Relaxed structures: BaCu2O3

In BaCu2O3, a fraction x of the Ba atoms was replaced by Cd. Every composition used one cell of 12 atoms with 2 of these sites, and the atoms and the lattice relaxed.

BaCu2O3 (P2/m), relaxed in r2SCAN (VASP):
{"group": "P2/m", "cell": {"a": 3.987, "b": 3.889, "c": 6.116, "beta": 109.02}, "sites": [["Ba", "1a", 0, 0, 0], ["Cu", "2n", 0.3356, 0.5, 0.6721], ["O", "1e", 0.5, 0.5, 0], ["O", "2n", 0.1741, 0.5, 0.3476]]}

BaCu2O3 (started in P2/m), relaxed in PBEsol (VASP) (doubtful: it relaxed to a cell whose proportions differ from the given one's by over 8%):
{"group": "Cmmm", "cell": {"a": 3.968, "b": 11.507, "c": 3.849}, "sites": [["Ba", "2a", 0, 0, 0], ["Cu", "4j", 0, 0.3363, 0.5], ["O", "2c", 0, 0.5, 0.5], ["O", "4j", 0, 0.1737, 0.5]]}

BaCu2O3 (P2/m), relaxed in OFR2 (VASP):
{"group": "P2/m", "cell": {"a": 3.975, "b": 3.839, "c": 6.089, "beta": 109.03}, "sites": [["Ba", "1a", 0, 0, 0], ["Cu", "2n", 0.3361, 0.5, 0.6721], ["O", "1e", 0.5, 0.5, 0], ["O", "2n", 0.1736, 0.5, 0.3473]]}

BaCu2O3 (P2/m), relaxed in BLYP (SIESTA):
{"group": "P2/m", "cell": {"a": 4.124, "b": 4.029, "c": 6.251, "beta": 109.26}, "sites": [["Ba", "1a", 0, 0, 0], ["Cu", "2n", 0.3358, 0.5, 0.672], ["O", "1e", 0.5, 0.5, 0], ["O", "2n", 0.1739, 0.5, 0.3478]]}

BaCdCu4O6 (C2/m), unstable to distortion according to a learned potential, relaxed in PBEsol (VASP) (doubtful: it relaxed to a cell whose proportions differ from the given one's by over 8%):
{"group": "C2/m", "cell": {"a": 7.852, "b": 7.084, "c": 6.001, "beta": 108.86}, "sites": [["Ba", "2b", 0, 0.5, 0], ["Cd", "2a", 0, 0, 0], ["Cu", "8j", 0.1669, 0.2389, 0.6701], ["O", "4e", 0.25, 0.25, 0], ["O", "8j", 0.086, 0.2257, 0.3387]]}

BaCdCu4O6 (C2/m), unstable to distortion according to a learned potential, relaxed in OFR2 (VASP):
{"group": "C2/m", "cell": {"a": 7.866, "b": 7.07, "c": 6.0, "beta": 108.92}, "sites": [["Ba", "2b", 0, 0.5, 0], ["Cd", "2a", 0, 0, 0], ["Cu", "8j", 0.1669, 0.2391, 0.6695], ["O", "4e", 0.25, 0.25, 0], ["O", "8j", 0.0858, 0.225, 0.3381]]}

BaCdCu4O6 (C2/m), unstable to distortion according to a learned potential, relaxed in BLYP (SIESTA):
{"group": "C2/m", "cell": {"a": 8.122, "b": 7.45, "c": 6.16, "beta": 109.06}, "sites": [["Ba", "2b", 0, 0.5, 0], ["Cd", "2a", 0, 0, 0], ["Cu", "8j", 0.1669, 0.2403, 0.6699], ["O", "4e", 0.25, 0.25, 0], ["O", "8j", 0.0858, 0.2279, 0.3388]]}

CdCu2O3 (P2/m), relaxed in r2SCAN (VASP):
{"group": "P2/m", "cell": {"a": 3.879, "b": 3.167, "c": 6.019, "beta": 108.79}, "sites": [["Cd", "1a", 0, 0, 0], ["Cu", "2n", 0.3343, 0.5, 0.6682], ["O", "1e", 0.5, 0.5, 0], ["O", "2n", 0.1658, 0.5, 0.3318]]}

CdCu2O3 (started in P2/m), relaxed in PBEsol (VASP) (doubtful: it relaxed to a cell whose proportions differ from the given one's by over 8%):
{"group": "Cmmm", "cell": {"a": 3.868, "b": 11.356, "c": 3.158}, "sites": [["Cd", "2a", 0, 0, 0], ["Cu", "4j", 0, 0.3342, 0.5], ["O", "2c", 0, 0.5, 0.5], ["O", "4j", 0, 0.166, 0.5]]}

CdCu2O3 (started in P2/m), relaxed in OFR2 (VASP):
{"group": "Cmmm", "cell": {"a": 3.875, "b": 11.351, "c": 3.155}, "sites": [["Cd", "2a", 0, 0, 0], ["Cu", "4j", 0, 0.334, 0.5], ["O", "2c", 0, 0.5, 0.5], ["O", "4j", 0, 0.1657, 0.5]]}

CdCu2O3 (P2/m), relaxed in BLYP (SIESTA):
{"group": "P2/m", "cell": {"a": 3.985, "b": 3.311, "c": 6.142, "beta": 108.92}, "sites": [["Cd", "1a", 0, 0, 0], ["Cu", "2n", 0.3342, 0.5, 0.6686], ["O", "1e", 0.5, 0.5, 0], ["O", "2n", 0.1655, 0.5, 0.3309]]}
